Relaxed structures: ScAuIn

Films of ScAuIn with (11-20) faces were cut to different thicknesses. Each has the bulk's composition, and bare surfaces. The in-plane lattice was held at the bulk's, and all atoms relaxed.

ScAuIn (P-6m2), relaxed in PBEsol:
{"group": "P-6m2", "cell": {"a": 4.654, "c": 3.195}, "sites": [["Au", "1d", "1/3", "2/3", 0.5], ["In", "1f", "2/3", "1/3", 0.5], ["Sc", "1a", 0, 0, 0]]}

The (11-20) surface of ScAuIn (P-6m2), 4.7 Å film, relaxed in r2SCAN:
6
Lattice="3.2662 0 0 0 8.0957 0 0 0 15.327" pbc="T T F"
In 1.633 6.64 6.063
Au 1.633 1.509 6.619
Sc 0 3.995 6.963
Sc 0 8.043 8.364
Au 1.633 5.557 8.708
In 1.633 2.592 9.264

The (11-20) surface of ScAuIn (P-6m2), 4.7 Å film, relaxed in PBEsol:
6
Lattice="3.1954 0 0 0 8.0607 0 0 0 15.327" pbc="T T F"
In 1.598 6.627 6.045
Au 1.598 1.493 6.643
Sc 0 3.971 6.958
Sc 0 8.001 8.369
Au 1.598 5.523 8.684
In 1.598 2.597 9.282

The (11-20) surface of ScAuIn (P-6m2), 7.0 Å film, relaxed in r2SCAN:
9
Lattice="3.2662 0 0 0 8.0957 0 0 0 17.654" pbc="T T F"
In 1.633 6.642 6.126
Au 1.633 1.22 6.692
Sc 0 4.102 6.713
In 1.633 2.852 8.827
Au 1.633 5.658 8.827
Sc 0 8.04 8.827
Sc 0 4.102 10.941
Au 1.633 1.22 10.962
In 1.633 6.642 11.528

The (11-20) surface of ScAuIn (P-6m2), 7.0 Å film, relaxed in PBEsol:
9
Lattice="3.1954 0 0 0 8.0607 0 0 0 17.654" pbc="T T F"
In 1.598 6.616 6.157
Au 1.598 1.238 6.671
Sc 0 4.061 6.695
In 1.598 2.83 8.827
Au 1.598 5.615 8.827
Sc 0 8.026 8.827
Au 1.598 1.238 10.983
Sc 0 4.061 10.959
In 1.598 6.616 11.497

The (11-20) surface of ScAuIn (P-6m2), 9.3 Å film, relaxed in r2SCAN:
12
Lattice="3.2662 0 0 0 8.0957 0 0 0 19.981" pbc="T T F"
In 1.633 6.663 5.981
Au 1.633 1.437 6.562
Sc 0 3.942 6.663
Sc 0 8.06 8.407
Au 1.633 5.47 8.562
In 1.633 2.763 9.077
In 1.633 6.811 10.904
Au 1.633 1.422 11.419
Sc 0 4.012 11.574
Sc 0 7.99 13.318
Au 1.633 5.485 13.419
In 1.633 2.615 14

The (11-20) surface of ScAuIn (P-6m2), 9.3 Å film, relaxed in PBEsol:
12
Lattice="3.1954 0 0 0 8.0607 0 0 0 19.981" pbc="T T F"
In 1.598 6.642 6.034
Au 1.598 1.399 6.598
Sc 0 3.935 6.681
Sc 0 8.038 8.493
Au 1.598 5.447 8.6
In 1.598 2.751 9.052
In 1.598 6.781 10.929
Au 1.598 1.416 11.381
Sc 0 4.008 11.488
Sc 0 7.965 13.3
Au 1.598 5.43 13.383
In 1.598 2.612 13.947

The (11-20) surface of ScAuIn (P-6m2), 11.6 Å film, relaxed in r2SCAN:
15
Lattice="3.2662 0 0 0 8.0957 0 0 0 22.3081" pbc="T T F"
In 1.633 6.652 6.087
Au 1.633 1.286 6.647
Sc 0 4.066 6.717
Au 1.633 5.522 8.726
Sc 0 8.035 8.68
In 1.633 2.761 8.919
Au 1.633 1.303 11.154
Sc 0 4.116 11.154
In 1.633 6.752 11.154
In 1.633 2.761 13.389
Au 1.633 5.522 13.582
Sc 0 8.035 13.628
Sc 0 4.066 15.591
Au 1.633 1.286 15.662
In 1.633 6.652 16.221

The (11-20) surface of ScAuIn (P-6m2), 11.6 Å film, relaxed in PBEsol:
15
Lattice="3.1954 0 0 0 8.0607 0 0 0 22.3081" pbc="T T F"
In 1.598 6.636 6.131
Au 1.598 1.299 6.643
Sc 0 4.009 6.707
Au 1.598 5.485 8.735
Sc 0 8.025 8.714
In 1.598 2.745 8.924
Au 1.598 1.302 11.154
Sc 0 4.097 11.154
In 1.598 6.72 11.154
In 1.598 2.745 13.384
Au 1.598 5.485 13.574
Sc 0 8.025 13.595
Sc 0 4.009 15.601
Au 1.598 1.299 15.665
In 1.598 6.636 16.177
